Relaxed structures: TiCrMo

In TiCrMo, every Cr atom was replaced by Mn, Fe or Co. Each began in the structure of TiCrMo, and the atoms and the lattice relaxed within its symmetry.

TiCrMo (Imma), relaxed in MS-B86bl (VASP):
{"group": "Imma", "cell": {"a": 4.923, "b": 5.174, "c": 7.067}, "sites": [["Cr", "4c", 0.25, 0.25, 0.25], ["Mo", "4a", 0, 0, 0], ["Ti", "4e", 0, 0.25, 0.6226]]}

TiMnMo (Imma), spin-polarized, relaxed in PBEsol (our DFT code):
{"group": "Imma", "cell": {"a": 4.981, "b": 5.089, "c": 6.791}, "sites": [["Mn", "4c", 0.25, 0.25, 0.25], ["Mo", "4a", 0, 0, 0], ["Ti", "4e", 0, 0.25, 0.6188]]}

TiFeMo (Imma), relaxed in HSE06 (our DFT code):
{"group": "Imma", "cell": {"a": 5.108, "b": 5.15, "c": 6.468}, "sites": [["Fe", "4a", 0, 0, 0], ["Mo", "4d", 0.25, 0.25, 0.75], ["Ti", "4e", 0, 0.25, 0.3695]]}

TiCoMo (Imma), relaxed in PBEsol (our DFT code):
{"group": "Imma", "cell": {"a": 4.91, "b": 4.94, "c": 6.968}, "sites": [["Co", "4a", 0, 0, 0], ["Mo", "4d", 0.25, 0.25, 0.75], ["Ti", "4e", 0, 0.25, 0.3759]]}

TiCoMo (Imma), relaxed in MS-B86bl (VASP):
{"group": "Imma", "cell": {"a": 4.934, "b": 4.982, "c": 7.017}, "sites": [["Co", "4a", 0, 0, 0], ["Mo", "4d", 0.25, 0.25, 0.75], ["Ti", "4e", 0, 0.25, 0.3765]]}

TiCoMo (Imma), relaxed in HSE06 (our DFT code):
{"group": "Imma", "cell": {"a": 4.841, "b": 5.003, "c": 7.028}, "sites": [["Co", "4a", 0, 0, 0], ["Mo", "4d", 0.25, 0.25, 0.75], ["Ti", "4e", 0, 0.25, 0.3807]]}
